Relaxed structures: CaAlSi

In CaAlSi, every Ca atom was replaced by Sr or Lu. Each began in the structure of CaAlSi, and the atoms and the lattice relaxed within its symmetry.

CaAlSi (Cmcm), relaxed in PBEsol (our DFT code):
{"group": "Cmcm", "cell": {"a": 3.873, "b": 10.886, "c": 5.788}, "sites": [["Al", "4a", 0, 0, 0], ["Ca", "4c", 0, 0.3017, 0.75], ["Si", "4c", 0, 0.4064, 0.25]]}

CaAlSi (Cmcm), relaxed in optB86b-vdW (VASP):
{"group": "Cmcm", "cell": {"a": 3.888, "b": 10.961, "c": 5.817}, "sites": [["Al", "4a", 0, 0, 0], ["Ca", "4c", 0, 0.3025, 0.75], ["Si", "4c", 0, 0.4048, 0.25]]}

SrAlSi (Cmcm), relaxed in r2SCAN (our DFT code):
{"group": "Cmcm", "cell": {"a": 3.967, "b": 11.719, "c": 5.998}, "sites": [["Al", "4a", 0, 0, 0], ["Si", "4c", 0, 0.4133, 0.75], ["Sr", "4c", 0, 0.3016, 0.25]]}

SrAlSi (Cmcm), relaxed in PBEsol (our DFT code):
{"group": "Cmcm", "cell": {"a": 3.944, "b": 11.549, "c": 5.953}, "sites": [["Al", "4a", 0, 0, 0], ["Si", "4c", 0, 0.4133, 0.75], ["Sr", "4c", 0, 0.3012, 0.25]]}

SrAlSi (Cmcm), relaxed in optB86b-vdW (VASP):
{"group": "Cmcm", "cell": {"a": 3.966, "b": 11.623, "c": 5.994}, "sites": [["Al", "4a", 0, 0, 0], ["Si", "4c", 0, 0.412, 0.75], ["Sr", "4c", 0, 0.3018, 0.25]]}

LuAlSi (Cmcm), relaxed in optB86b-vdW (VASP):
{"group": "Cmcm", "cell": {"a": 3.953, "b": 9.97, "c": 5.588}, "sites": [["Al", "4a", 0, 0, 0], ["Lu", "4c", 0, 0.3056, 0.75], ["Si", "4c", 0, 0.3968, 0.25]]}

SrAlSi (Cmcm), held on the lattice of CaAlSi, relaxed in r2SCAN (our DFT code):
{"group": "Cmcm", "cell": {"a": 3.885, "b": 11.042, "c": 5.816}, "sites": [["Al", "4a", 0, 0, 0], ["Si", "4c", 0, 0.414, 0.75], ["Sr", "4c", 0, 0.2985, 0.25]]}

SrAlSi (Cmcm), held on the lattice of CaAlSi, relaxed in PBEsol (our DFT code):
{"group": "Cmcm", "cell": {"a": 3.873, "b": 10.886, "c": 5.788}, "sites": [["Al", "4a", 0, 0, 0], ["Si", "4c", 0, 0.4133, 0.25], ["Sr", "4c", 0, 0.2986, 0.75]]}

SrAlSi (Cmcm), held on the lattice of CaAlSi, relaxed in optB86b-vdW (VASP):
{"group": "Cmcm", "cell": {"a": 3.888, "b": 10.96, "c": 5.816}, "sites": [["Al", "4a", 0, 0, 0], ["Si", "4c", 0, 0.4125, 0.25], ["Sr", "4c", 0, 0.2991, 0.75]]}
